Relaxed structures: HfTiGe2Si2

Biaxial strain was applied to HfTiGe2Si2 in the (010) plane. Positive strain is tensile. Indices refer to the conventional cell of the ordered crystal (F222). The atoms and the rest of the lattice relaxed, so that the only stress is the imposed one.

HfTiGe2Si2 (F222), -1.6% biaxial strain in the (010) plane, relaxed in PBE (GPAW):
{"group": "F222", "cell": {"a": 4.966, "b": 8.692, "c": 8.769}, "sites": [["Ge", "8i", 0.25, 0.0903, 0.25], ["Hf", "4b", 0, 0, 0.5], ["Si", "8f", 0, 0.1643, 0], ["Ti", "4d", 0.25, 0.25, 0.75]]}

HfTiGe2Si2 (F222), -0.8% biaxial strain in the (010) plane, relaxed in PBE (GPAW):
{"group": "F222", "cell": {"a": 5.007, "b": 8.67, "c": 8.84}, "sites": [["Ge", "8i", 0.25, 0.0898, 0.25], ["Hf", "4b", 0, 0, 0.5], ["Si", "8f", 0, 0.1637, 0], ["Ti", "4d", 0.25, 0.25, 0.75]]}

HfTiGe2Si2 (F222), +0.8% biaxial strain in the (010) plane, relaxed in PBE (GPAW):
{"group": "F222", "cell": {"a": 5.087, "b": 8.631, "c": 8.983}, "sites": [["Ge", "8i", 0.25, 0.089, 0.25], ["Hf", "4b", 0, 0, 0.5], ["Si", "8f", 0, 0.1626, 0], ["Ti", "4d", 0.25, 0.25, 0.75]]}

HfTiGe2Si2 (F222), +1.6% biaxial strain in the (010) plane, relaxed in PBE (GPAW):
{"group": "F222", "cell": {"a": 5.128, "b": 8.612, "c": 9.054}, "sites": [["Ge", "8i", 0.25, 0.0886, 0.25], ["Hf", "4b", 0, 0, 0.5], ["Si", "8f", 0, 0.1621, 0], ["Ti", "4d", 0.25, 0.25, 0.75]]}

HfTiGe2Si2 (F222), +1.6% biaxial strain in the (010) plane, other dimensions held, relaxed in PBE (GPAW):
{"group": "F222", "cell": {"a": 5.128, "b": 8.65, "c": 9.054}, "sites": [["Ge", "8i", 0.25, 0.0888, 0.25], ["Hf", "4b", 0, 0, 0.5], ["Si", "8f", 0, 0.1623, 0], ["Ti", "4d", 0.25, 0.25, 0.75]]}
